Computed properties of Ca2HfO4 (I4/mmm)

This crystal was derived from Ba2ZrO4 (I4/mmm) by replacing Ba by Ca, then replacing Zr by Hf.

HSE06: hybrid DFT (VASP), gave the structure
r2SCAN: meta-GGA DFT (VASP), relaxed for itself
RPA@r2SCAN: random-phase approximation (VASP), at the HSE06 geometry

Computing times, on virtual CPUs of a shared Intel Xeon server
Method | k-points | One run
HSE06 (VASP) | 4×4×4 | not given
r2SCAN (VASP) | 7×7×7 | not given
TASK (GPAW) | 7×7×7 | 31 min on 2 CPUs
MGGAC (VASP) | 7×7×7 | not given
DD-RSH-CAM (VASP) | 4×4×4 | not given
G0W0@r2SCAN (VASP) | 4×4×4 | not given
evGW0@r2SCAN (VASP) | 4×4×4 | not given
RPA@r2SCAN (VASP) | n/a | not given
G0W0+BSE (VASP) | 6×6×6 | not given
One run is the wall time to compute the 7-atom cell from scratch, at fixed geometry with those k-points, plus any analysis of its bands, orbitals and charges, which differs between methods. One run of DD-RSH-CAM (VASP) leaves out the run for its permittivity. Semilocal runs correct the energies, forces and stresses of HSE06 (VASP) for a coarse k-mesh, and a single run's time leaves them out. The time of a method with +BSE in its name includes its semilocal bands and screening, but not the run whose gap it borrows. The RPA's time for a cell covers about twenty starts of its program, on the primitive cell and several k-meshes, which count as one run.

A machine-learned potential finds that this structure, once disturbed, distorts and gains at least 91 meV per atom. The RPA's numerical error is about 5 meV per atom in a crystal with a clear gap and 15 in one without, or at times three times that, so it doesn't resolve smaller differences. The HSE06 k-mesh is coarse, which can put its gap about 0.05 eV off.

Property | Method and value
Band gap (eV) | HSE06 gives 5.11, r2SCAN gives 4.12
Formation energy (eV/atom) | HSE06 gives −3.278, r2SCAN gives −3.466, RPA@r2SCAN gives −3.379
Volume per atom (Å³) | HSE06 gives 14.06, r2SCAN gives 14.07
Harmonic-mean electron mass (m_e) | HSE06 gives 0.462, r2SCAN gives 0.525
Harmonic-mean hole mass (m_e) | HSE06 gives 1.33, r2SCAN gives 1.40

In HSE06 the gap is indirect; the valence edge is mainly O p; the conduction edge is mainly Hf d. The self-consistent evGW0@r2SCAN in the program VASP gives a band gap of 5.43 eV. Excitons were added by the Bethe-Salpeter equation (G0W0+BSE, in VASP), on r2SCAN bands moved rigidly to the gap of G0W0@r2SCAN. In tests, such excitons' binding energies lay 10 to 90% above those of published calculations. The ions are held still. In a polar crystal their screening weakens the real binding, at times severalfold if it is well under 1 eV. The equation's k-mesh and limited bands can put its refractive index 5% off, or 10% near the absorption edge. Too narrow a borrowed gap puts the excitons too low by as much, and an index too high. In G0W0+BSE, the lowest direct exciton's binding energy is 0.57 eV and the mean refractive index at 589 nm is 2.00. The binding energy counts from the smallest direct gap, and that exciton is dark or weak.

At 0 K, PBEsol in the program VASP finds it unstable, with imaginary vibration at the zone centre (down to 127i cm⁻¹).

data_Ca2HfO4
_symmetry_space_group_name_H-M 'I4/mmm'
_symmetry_Int_Tables_number 139
_cell_length_a 4.041
_cell_length_b 4.041
_cell_length_c 12.059
_cell_angle_alpha 90
_cell_angle_beta 90
_cell_angle_gamma 90
loop_
_atom_site_label
_atom_site_fract_x
_atom_site_fract_y
_atom_site_fract_z
O1 0 0.5 0
O2 0 0 0.171
Hf1 0 0 0
Ca1 0 0 0.3518

Hf has 6 O at 2.02 to 2.06 Å.